Crystal record: Sc4SbP3 (Pm-3m)

This crystal was built from ScSb (Fm-3m) by replacing 75% of the Sb by P in an ordered pattern.

Method
PBEsol: plane-wave DFT (Quantum ESPRESSO), gave the structure
PET-OMAD-S: machine-learned potential, relaxed for itself

Computing times, on virtual CPUs of a shared server
Method | k-points | One run
PBEsol (Quantum ESPRESSO) | 6×6×6 | 2.8 min on 2 CPUs
LAK (VASP) | 6×6×6 | not given
PET-OMAD-S | n/a | under 1 s on 1 CPU
One run is the wall time to compute the 8-atom cell from scratch, at fixed geometry with those k-points, plus any analysis of its bands, orbitals and charges, which differs between methods.

The formation energy's elemental references include orthorhombic P. The thermal expansion is from quasi-harmonic theory to first order, for the perfect crystal. Against 85 measured crystals, PBEsol's mean coefficient was typically 8% off in insulators and 12% in metals, mostly too low, and one time in ten a quarter off or more. The phonons were computed in supercells, with k-meshes of their own. The learned potential's expansion is only a rough guide: typically 10% off PBEsol's, and at times a third or more. The heat capacity is that of harmonic phonons and any free electrons at the static lattice, with the work of expansion. Against 97 measured crystals, PBEsol's heat capacity was typically 1.5% off, and one time in ten 5% or more.

Structure
The crystal is cubic (Pm-3m). Its primitive cell in fractional coordinates:
a, b, c = 5.405, 5.405, 5.405 Å; α, β, γ = 90°, 90°, 90°
Sc 0 0 0
Sc 0 0.5 0.5
Sc 0.5 0 0.5
Sc 0.5 0.5 0
P 0.5 0.5 0.5
P 0.5 0 0
P 0 0.5 0
Sb 0 0 0.5

Properties
Method | Formation energy (eV/atom) | Volume per atom (Å³) | Mean linear thermal expansion coefficient at 300 K (10⁻⁶/K) | Heat capacity at constant pressure at 300 K (J/(K·mol of atoms))
PBEsol | −1.313 | 19.74 | 10.7 | 23.0
PET-OMAD-S | −1.309 | 19.78 | 10.1 | 23.0

It has no band gap in PBEsol.

Stability
At 0 K, PBEsol finds no imaginary vibration at the zone centre. Its PBEsol energy of mixing from ScSb and ScP in the Fm-3m structure is +107 meV/atom.